Tetragonal ErMn4Sn2 from first principles

The starting structure is that of CaNi4Sn2 (I4/mcm), with Ca replaced by Er, and Ni replaced by Mn.

Method
VASP relaxed the atoms and the lattice in PBE, with PBE PAW potentials (Mn_pv, Sn_d, Er_3), a 520 eV cutoff, Gaussian smearing of 0.1 eV and 5×5×5 k-points along the computed cell's own vectors. The spins are collinear and spin–orbit coupling is left out, so no moment has an orbital part. An atom's moment is the part within a sphere round it, so the atoms' moments needn't add up to the cell's. In a test, such moments on V to Ni lay typically 0.2 to 0.4 μB from measured ordered moments. In a test, a search of spin orders like the one below ended with antiparallel spins for three in four known antiferromagnets, and with parallel ones for seven in eight ferromagnets.

Computing times, on virtual CPUs of a shared Intel Xeon server
Method | k-points | Work | Runs | Total CPU time
PBE (VASP) | 5×5×5 | 1 cell of 14 atoms, relaxed | 7 | 14 h
A total includes any relaxation, mostly from another method's geometry, and further runs for band edges, spin states, other properties or references, whose cells and meshes can differ.

The 4f electrons of Er are frozen in the core, as in Er³⁺, so no computed moment includes theirs. By Hund's rules the free ion has 9 μB, from spin and orbit together, and a crystal's field can lower that. The PBE formation energy is against the pure elements, each relaxed by the same method, and has no fitted corrections. In a test on known compounds, such values lay typically 0.05 eV per atom from measured enthalpies, and over 0.18 in one case of ten.

Results
Net spin moment of the 14-atom cell, without the 4f electrons of Er: PBE gives 12.31 μB
Formation energy: PBE gives 0.077 eV/atom
Volume: PBE gives 17.38 Å³ per atom

In PBE the state given has parallel spins, and no gap or one of under 0.1 eV. Its spins started with sizes of 4 μB on Mn. The crystal was first relaxed from a start with parallel spins, and two other patterns of signs were then tried at that geometry. The first state is the one given. The nearest other had antiparallel spins that cancel, and lay 14 meV per atom of Mn above it. An order that wasn't tried may lie lower. The relaxation kept the symmetry of the atoms and their starting spins. Any distortions of under 0.02 Å were then averaged out.

As the formation energy is positive, the crystal is unstable against its elements in this method.

Structure
The crystal is tetragonal, I4/mcm (No. 140), with a = 7.875 Å, c = 7.848 Å. These and the sites are of the conventional cell, and the computed one has 14 atoms.

Element | Site | Position | Spin moment in PBE, without the 4f electrons of Er (μB)
Mn | 16l | 0.3769, 0.1231, 0.1643 | 1.52
Sn | 8h | 0.1743, 0.3257, 0 | −0.08
Er | 4a | 0, 0, 1/4 | 0.05